Relaxed structures: FeCoPd2

In FeCoPd2, one Fe atom in 8 was replaced by Mn, Cu or Ga. All runs used one cell of 32 atoms, in which the atoms and the lattice relaxed.

Mn substituting for Fe in FeCoPd2 (Pmmm), 1 in 8, spin-polarized, relaxed in PBE:
{"group": "Fmmm", "cell": {"a": 10.781, "b": 10.794, "c": 15.059}, "sites": [["Co", "8c", 0, 0.25, 0.25], ["Co", "8e", 0.25, 0.25, 0], ["Co", "8f", 0.25, 0.25, 0.25], ["Co", "8h", 0, 0.2457, 0.5], ["Fe", "4b", 0, 0, 0.5], ["Fe", "8d", 0.25, 0, 0.25], ["Fe", "8g", 0.2438, 0, 0.5], ["Fe", "8i", 0, 0, 0.2488], ["Mn", "4a", 0, 0, 0], ["Pd", "32p", 0.1247, 0.1262, 0.374], ["Pd", "32p", 0.1258, 0.1268, 0.1252]]}

Cu substituting for Fe in FeCoPd2 (Pmmm), 1 in 8, spin-polarized, relaxed in PBE:
{"group": "Fmmm", "cell": {"a": 10.785, "b": 10.794, "c": 14.989}, "sites": [["Co", "8c", 0, 0.25, 0.25], ["Co", "8e", 0.25, 0.25, 0], ["Co", "8f", 0.25, 0.25, 0.25], ["Co", "8h", 0, 0.2457, 0.5], ["Cu", "4a", 0, 0, 0], ["Fe", "4b", 0, 0, 0.5], ["Fe", "8d", 0.25, 0, 0.25], ["Fe", "8g", 0.249, 0, 0.5], ["Fe", "8i", 0, 0, 0.2492], ["Pd", "32p", 0.1249, 0.126, 0.3746], ["Pd", "32p", 0.1254, 0.1266, 0.125]]}

Ga substituting for Fe in FeCoPd2 (Pmmm), 1 in 8, spin-polarized, relaxed in PBE:
{"group": "Fmmm", "cell": {"a": 10.8, "b": 10.818, "c": 14.999}, "sites": [["Co", "8c", 0, 0.25, 0.25], ["Co", "8e", 0.25, 0.25, 0], ["Co", "8f", 0.25, 0.25, 0.25], ["Co", "8h", 0, 0.2404, 0.5], ["Fe", "4b", 0, 0, 0.5], ["Fe", "8d", 0.25, 0, 0.25], ["Fe", "8g", 0.242, 0, 0.5], ["Fe", "8i", 0, 0, 0.2487], ["Ga", "4a", 0, 0, 0], ["Pd", "32p", 0.1248, 0.1261, 0.3733], ["Pd", "32p", 0.1256, 0.1267, 0.124]]}
